Relaxed structures: C

Biaxial strain was applied to pure C in the (0001) plane. Positive strain is tensile. The atoms and the rest of the lattice relaxed, so that the only stress is the imposed one.

C (R-3m), -2% biaxial strain in the (0001) plane, relaxed in r2SCAN+rVV10 (VASP):
{"group": "R-3m", "cell": {"a": 2.408, "c": 9.976}, "sites": [["C", "6c", 0, 0, 0.3333]]}

C (R-3m), -2% biaxial strain in the (0001) plane, relaxed in rev-vdW-DF2 (Quantum ESPRESSO):
{"group": "R-3m", "cell": {"a": 2.416, "c": 9.88}, "sites": [["C", "6c", 0, 0, 0.1666]]}

C (R-3m), -2% biaxial strain in the (0001) plane, relaxed in LDA (GPAW):
{"group": "R-3m", "cell": {"a": 2.395, "c": 9.671}, "sites": [["C", "6c", 0, 0, 0.1666]]}

C (R-3m), -1% biaxial strain in the (0001) plane, relaxed in r2SCAN+rVV10 (VASP):
{"group": "R-3m", "cell": {"a": 2.433, "c": 10.0}, "sites": [["C", "6c", 0, 0, 0.1667]]}

C (R-3m), -1% biaxial strain in the (0001) plane, relaxed in rev-vdW-DF2 (Quantum ESPRESSO):
{"group": "R-3m", "cell": {"a": 2.44, "c": 9.901}, "sites": [["C", "6c", 0, 0, 0.3334]]}

C (R-3m), -1% biaxial strain in the (0001) plane, relaxed in LDA (GPAW):
{"group": "R-3m", "cell": {"a": 2.419, "c": 9.691}, "sites": [["C", "6c", 0, 0, 0.1666]]}

C (R-3m), +1% biaxial strain in the (0001) plane, relaxed in r2SCAN+rVV10 (VASP):
{"group": "R-3m", "cell": {"a": 2.482, "c": 10.048}, "sites": [["C", "6c", 0, 0, 0.3333]]}

C (R-3m), +1% biaxial strain in the (0001) plane, relaxed in rev-vdW-DF2 (Quantum ESPRESSO):
{"group": "R-3m", "cell": {"a": 2.49, "c": 9.94}, "sites": [["C", "6c", 0, 0, 0.1666]]}

C (R-3m), +1% biaxial strain in the (0001) plane, relaxed in LDA (GPAW):
{"group": "R-3m", "cell": {"a": 2.468, "c": 9.722}, "sites": [["C", "6c", 0, 0, 0.3334]]}

C (R-3m), +2% biaxial strain in the (0001) plane, relaxed in r2SCAN+rVV10 (VASP):
{"group": "R-3m", "cell": {"a": 2.506, "c": 10.072}, "sites": [["C", "6c", 0, 0, 0.3334]]}

C (R-3m), +2% biaxial strain in the (0001) plane, relaxed in rev-vdW-DF2 (Quantum ESPRESSO):
{"group": "R-3m", "cell": {"a": 2.514, "c": 9.958}, "sites": [["C", "6c", 0, 0, 0.3334]]}

C (R-3m), +2% biaxial strain in the (0001) plane, relaxed in LDA (GPAW):
{"group": "R-3m", "cell": {"a": 2.492, "c": 9.735}, "sites": [["C", "6c", 0, 0, 0.3334]]}

C (R-3m), +2% biaxial strain in the (0001) plane, other dimensions held, relaxed in r2SCAN+rVV10 (VASP):
{"group": "R-3m", "cell": {"a": 2.506, "c": 10.025}, "sites": [["C", "6c", 0, 0, 0.3334]]}

C (R-3m), +2% biaxial strain in the (0001) plane, other dimensions held, relaxed in rev-vdW-DF2 (Quantum ESPRESSO):
{"group": "R-3m", "cell": {"a": 2.514, "c": 9.921}, "sites": [["C", "6c", 0, 0, 0.3334]]}

C (R-3m), +2% biaxial strain in the (0001) plane, other dimensions held, relaxed in LDA (GPAW):
{"group": "R-3m", "cell": {"a": 2.492, "c": 9.707}, "sites": [["C", "6c", 0, 0, 0.3334]]}
